Crystal record: LaLuH4 (P4/mmm)

LaLuH4 was modelled from LaH2 (Fm-3m) by making a 1 + 1 superlattice of La and Lu (001) planes.

How was it computed?
We optimised the atoms and lattice with plane-wave r2SCAN in our DFT code, keeping the symmetry. For comparison we relaxed it with PBEsol (our DFT code).

Computing times, on virtual CPUs of a shared AMD EPYC server
Method | k-points | One run
r2SCAN (our DFT code) | 10×10×7 | 21 s on 1 CPU
PBEsol (our DFT code) | 10×10×7 | 12 s on 1 CPU
LAK (VASP) | 10×10×7 | not given
HSE06 (our DFT code) | 10×10×7 | 48 s on 4 CPUs
One run is the wall time to compute the 6-atom cell from scratch, at fixed geometry with those k-points, plus any analysis of its bands, orbitals and charges, which differs between methods.

The plasma energy is the unscreened one, from the bands' slopes on the Fermi surface, which was sampled on a fine grid of its own, and not on the k-mesh. It is not the plasmon's energy, which is shifted by transitions between bands. Among metals that have been measured, Drude fits to optical data mostly come within 10% of such values for simple and noble metals. They are up to about 40% lower for transition metals and their compounds, and lower still for strongly correlated ones. The mean over directions is a root mean square. The resistivity is only the part that phonons cause in a perfect, ordered crystal, by the Boltzmann equation with harmonic phonons and no thermal expansion. In tests, half of 74 compounds measured 1.1 to 2 times r2SCAN's value, or 1.2 to 2.1 times PBEsol's, in part from their defects. A quarter measured more, carbides often several times as much, and a few about a third less than was computed. The mean over directions is the inverse of the mean conductivity, and is near a polycrystal's value.

Where are the atoms?
The crystal is tetragonal (P4/mmm). Its primitive cell in JSON:
{"lattice_angstrom": [[3.7046, 0.0, 0.0], [0.0, 3.7046, 0.0], [0.0, 0.0, 5.5095]], "species": ["H", "H", "H", "H", "Lu", "La"], "fractional": [[0.5, 0.0, 0.2152], [0.0, 0.5, 0.7848], [0.0, 0.5, 0.2152], [0.5, 0.0, 0.7848], [0.0, 0.0, 0.0], [0.5, 0.5, 0.5]]}

What does the calculation predict?
Property | Method and value
Formation energy (eV/atom) | r2SCAN gives −0.728, PBEsol gives −0.690
Volume per atom (Å³) | r2SCAN gives 12.60, PBEsol gives 12.22
Resistivity from phonons at 300 K (mean over directions), in μΩ cm | r2SCAN gives 24.1, PBEsol gives 18.6
Drude plasma energy (mean over directions), in eV | r2SCAN gives 4.00, PBEsol gives 3.98

It has no band gap in r2SCAN, and the states at the Fermi level are mainly La d and Lu d. It has none in HSE06 either.

What is known of its stability?
At 0 K, r2SCAN finds no imaginary vibration in a supercell of 192 atoms.